Crystal record: PdPtNi2Ge2 (P4mm)

The starting structure is a calculated one from the Open Quantum Materials Database.

How was it computed?
The geometry is from r2SCAN (our DFT code, 500 eV cutoff) under symmetry constraints. Values from PBEsol (our DFT code) follow a separate relaxation.

Computing times, on virtual CPUs of a shared AMD EPYC server
Method | k-points | One run
r2SCAN (our DFT code) | 10×10×6 | 88 s on 1 CPU
PBEsol (our DFT code) | 10×10×6 | 63 s on 1 CPU
MS-B86bl (VASP) | 10×10×6 | not given
rSCAN (VASP) | 10×10×6 | not given
HSE12s (our DFT code) | 8×8×5 | 83 s on 4 CPUs
HSE06 (our DFT code) | 8×8×5 | 88 s on 4 CPUs
PBEsol+DMFT (w2dynamics) | 14×14×8 | not given
One run is the wall time to compute the 6-atom cell from scratch, at fixed geometry with those k-points, plus any analysis of its bands, orbitals and charges, which differs between methods. DMFT's k-points and times are for primitive cells, which can have fewer atoms, and one run covers its bands and all the iterations of its loop.

The properties listed below are for a state with no moment on Ni. The plasma energy is the unscreened one, from the bands' slopes on the Fermi surface, which was sampled on a fine grid of its own, and not on the k-mesh. It is not the plasmon's energy, which is shifted by transitions between bands. Among metals that have been measured, Drude fits to optical data mostly come within 10% of such values for simple and noble metals. They are up to about 40% lower for transition metals and their compounds, and lower still for strongly correlated ones. The mean over directions is a root mean square. Spin-orbit coupling can matter with Pt: in tests on metals with 5d elements, it lowered the plasma energy by 5% typically and 17% at most. The resistivity is only the part that phonons cause in a perfect, ordered crystal, by the Boltzmann equation with harmonic phonons and no thermal expansion. In tests, half of 74 compounds measured 1.1 to 2 times r2SCAN's value, or 1.2 to 2.1 times PBEsol's, in part from their defects. A quarter measured more, carbides often several times as much, and a few about a third less than was computed. Spin-orbit coupling is left out, and can matter with Pt: in tests with Ta, W, Re, Ir and Pt, leaving it out put the resistivity 4 to 36% low. The mean over directions is the inverse of the mean conductivity, and is near a polycrystal's value.

Where are the atoms?
The crystal is tetragonal (P4mm). Its primitive cell in POSCAR format:
PdPtNi2Ge2
1.0
3.6249 0 0
0 3.6249 0
0 0 6.1771
Ni Ge Pd Pt
2 2 1 1
Direct
0.5 0 0.9997
0 0.5 0.9997
0 0 0.753
0.5 0.5 0.2448
0 0 0.3589
0.5 0.5 0.6424

What is known of its stability?
At 0 K, r2SCAN finds no imaginary vibration in a supercell of 192 atoms.

What does the calculation predict?
Formation energy (eV/atom): r2SCAN gives −0.412, PBEsol gives −0.468
Volume per atom (Å³): r2SCAN gives 13.53, PBEsol gives 13.34
Resistivity from phonons at 300 K (mean over directions), in μΩ cm: r2SCAN gives 14.3, PBEsol gives 14.6
Drude plasma energy (mean over directions), in eV: r2SCAN gives 3.44, PBEsol gives 3.35

It has no band gap in r2SCAN. It has none in HSE12s or HSE06 either. Dynamical mean-field theory (PBEsol+DMFT in w2dynamics; U = 8.5 eV and J = 0.93 eV on Ni d; U = 5.1 eV and J = 0.7 eV on Pd d) describes the paramagnet at 600 K. Such results depend on U and J. The paramagnet is a Fermi liquid. It has a mass enhancement of 1.1 and no large unscreened d moment.